Hf2WTiO8 (Cmm2)

The starting structure is that of TiO2 (P4_2/mnm), with 1/2 of the Ti replaced by Hf and 1/4 of the Ti replaced by W in one ordered arrangement.

Structure relaxed by PBEsol in the program VASP. Also run on that structure: SCAN (VASP) and LDA (Quantum ESPRESSO). Relaxed separately: the machine-learned potential PET-OMat-S.

Computing times, on virtual CPUs of a shared server
Method | k-points | One run
PBEsol (VASP) | 7×7×5 | not given
LDA (Quantum ESPRESSO) | 7×7×5 | 5.6 min on 16 CPUs
SCAN (VASP) | 7×7×5 | not given
PET-OMat-S | n/a | under 1 s on 1 CPU
One run is the wall time to compute the 12-atom cell from scratch, at fixed geometry with those k-points, plus any analysis of its bands, orbitals and charges, which differs between methods.

PBEsol often misses the gap of magnetic compounds like this one. The density of states is a broadened average over interpolated bands, and can be 20% or more from the value at the Fermi level itself. The spins were started parallel, and another order may lie lower.

Property | Method and value
Formation energy (eV/atom) | PBEsol gives −3.018
Spin moment per atom (μB) | PBEsol gives 0.17, SCAN gives 0.17, LDA gives 0.11
Volume per atom (Å³) | PBEsol gives 11.62, PET-OMat-S gives 12.13
Density of states within 0.4 eV of E_F (states/eV per atom) | PBEsol gives 0.36, SCAN gives 0.23, LDA gives 0.47

It has no band gap in PBEsol, and the states at the Fermi level are mainly W d and Ti d.

At 0 K, PET-OMat-S finds it unstable, with imaginary vibration at the zone centre (down to 343i cm⁻¹).

The crystal is orthorhombic (Cmm2). Its primitive cell in extended XYZ format, in Å:
12
Lattice="0 3.3376 3.3757 0 3.3376 -3.3757 -6.1867 0 0" pbc="T T T"
O -1.501 3.338 -1.307
O -6.13 5.325 0
O -6.13 1.35 0
O -1.501 3.338 1.307
O -4.719 3.338 -1.375
O -3.134 5.386 0
O -3.134 1.289 0
O -4.719 3.338 1.375
Ti -4.627 0 0
Hf -1.535 0 0
Hf -3.133 3.338 0
W -6.137 3.338 0